Relaxed structures: NbPt5Cu2

One point defect at a time was put into NbPt5Cu2: Pt-on-Cu antisite; Nb-on-Pt antisite (next to 4 Nb and 8 Pt). The perfect cell has 32 atoms. Its lattice was held, and the atoms relaxed.

NbPt5Cu2 (C2/m), relaxed in r2SCAN (VASP):
{"group": "C2/m", "cell": {"a": 5.645, "b": 5.645, "c": 7.849, "beta": 111.08}, "sites": [["Cu", "4i", 0.2476, 0.5, 0.4956], ["Nb", "2a", 0, 0, 0], ["Pt", "2b", 0, 0.5, 0], ["Pt", "8j", 0.1191, 0.2499, 0.7382]]}

NbPt5Cu2 (started in C2/m), relaxed in PBEsol (VASP) (doubtful: it relaxed to a cell whose proportions differ from the given one's by over 8%):
{"group": "I4/mmm", "cell": {"a": 3.96, "c": 14.605}, "sites": [["Cu", "4e", 0, 0, 0.252], ["Nb", "2a", 0, 0, 0], ["Pt", "2b", 0, 0, 0.5], ["Pt", "8g", 0, 0.5, 0.1307]]}

A neutral Pt-on-Cu antisite in NbPt5Cu2 (C2/m), 32-atom cell, relaxed in r2SCAN (VASP):
32
Lattice="1.9956 1.9956 -7.3235 0 -7.9825 0 -7.9825 0 0" pbc="T T T"
Nb -5.98 -5.98 -7.303
Pt 0.007 0.007 -7.307
Pt 0.023 -2.002 -5.455
Pt -2.002 0.023 -5.455
Pt -3.993 -5.984 -5.394
Pt 0.003 -5.982 -5.4
Pt -5.984 -3.993 -5.394
Pt -2 -4.014 -5.446
Pt -4.014 -2 -5.446
Pt -5.982 0.003 -5.4
Cu -3.981 -3.981 -3.693
Cu -0.011 -3.982 -3.692
Cu -3.982 -0.011 -3.692
Cu -0.009 -0.009 -3.702
Cu -5.991 -5.991 -3.63
Cu -1.99 -5.991 -3.625
Cu -5.991 -1.99 -3.625
Pt -1.988 -1.988 -3.641
Pt -3.997 -5.987 -1.928
Pt 0.006 -5.99 -1.917
Pt -5.987 -3.997 -1.928
Pt -1.999 -4.011 -1.877
Pt -4.011 -1.999 -1.877
Pt 0.019 -1.992 -1.868
Pt -5.99 0.006 -1.917
Pt -1.992 0.019 -1.868
Nb -3.997 -7.976 -0.011
Pt -5.991 -5.991 -0.003
Pt -1.991 -5.992 -0.002
Nb -7.976 -3.997 -0.011
Nb -4 -4 -0.022
Pt -5.992 -1.991 -0.002

A neutral Pt-on-Cu antisite in NbPt5Cu2 (C2/m), 32-atom cell, relaxed in PBEsol (VASP) (doubtful: it relaxed to a cell whose proportions differ from the given one's by over 8%):
32
Lattice="1.9799 1.9799 -7.3027 0 -7.9197 0 -7.9197 0 0" pbc="T T T"
Nb -5.933 -5.933 -7.283
Pt 0.005 0.005 -7.287
Pt -3.961 -5.937 -5.382
Pt 0.002 -5.935 -5.389
Pt -5.937 -3.961 -5.382
Pt -1.984 -3.98 -5.43
Pt -3.98 -1.984 -5.43
Pt 0.021 -1.985 -5.438
Pt -5.935 0.002 -5.389
Pt -1.985 0.021 -5.438
Cu -3.949 -3.949 -3.678
Cu -0.011 -3.95 -3.68
Cu -3.95 -0.011 -3.68
Cu -0.009 -0.009 -3.689
Cu -5.945 -5.945 -3.623
Cu -1.975 -5.946 -3.618
Cu -5.946 -1.975 -3.618
Pt -1.972 -1.972 -3.632
Pt -3.966 -5.94 -1.919
Pt 0.006 -5.943 -1.909
Pt -5.94 -3.966 -1.919
Pt -1.982 -3.978 -1.871
Pt -3.978 -1.982 -1.871
Pt 0.018 -1.976 -1.862
Pt -5.943 0.006 -1.909
Pt -1.976 0.018 -1.862
Nb -3.966 -7.913 -0.012
Pt -5.943 -5.943 -0.003
Pt -1.976 -5.944 -0.001
Nb -7.913 -3.966 -0.012
Nb -3.968 -3.968 -0.02
Pt -5.944 -1.976 -0.001

A neutral Nb-on-Pt antisite (next to 4 Nb and 8 Pt) in NbPt5Cu2 (C2/m), 32-atom cell, relaxed in r2SCAN (VASP):
{"group": "C2/m", "cell": {"a": 11.289, "b": 11.289, "c": 7.849, "beta": 111.08}, "sites": [["Cu", "4i", 0.1225, 0.5, 0.4941], ["Cu", "4i", 0.1249, 0, 0.4957], ["Cu", "8j", 0.1258, 0.2512, 0.5021], ["Nb", "2b", 0, 0.5, 0], ["Nb", "4g", 0, 0.2458, 0], ["Nb", "4i", 0.2455, 0, 0.9997], ["Pt", "2a", 0, 0, 0], ["Pt", "4e", 0.25, 0.25, 0], ["Pt", "8j", 0.0589, 0.1257, 0.7345], ["Pt", "8j", 0.0605, 0.3751, 0.7417], ["Pt", "8j", 0.1895, 0.3751, 0.2587], ["Pt", "8j", 0.1914, 0.1256, 0.2644]]}

A neutral Nb-on-Pt antisite (next to 4 Nb and 8 Pt) in NbPt5Cu2 (C2/m), 32-atom cell, relaxed in PBEsol (VASP) (doubtful: it relaxed to a cell whose proportions differ from the given one's by over 8%):
{"group": "C2/m", "cell": {"a": 11.2, "b": 11.2, "c": 7.821, "beta": 110.98}, "sites": [["Cu", "4i", 0.1227, 0.5, 0.4948], ["Cu", "4i", 0.1252, 0, 0.4961], ["Cu", "8j", 0.1257, 0.2512, 0.5021], ["Nb", "2b", 0, 0.5, 0], ["Nb", "4g", 0, 0.2462, 0], ["Nb", "4i", 0.246, 0, 0.9997], ["Pt", "2a", 0, 0, 0], ["Pt", "4e", 0.25, 0.25, 0], ["Pt", "8j", 0.059, 0.1256, 0.735], ["Pt", "8j", 0.0605, 0.3751, 0.7418], ["Pt", "8j", 0.1895, 0.3751, 0.2587], ["Pt", "8j", 0.1912, 0.1256, 0.2638]]}
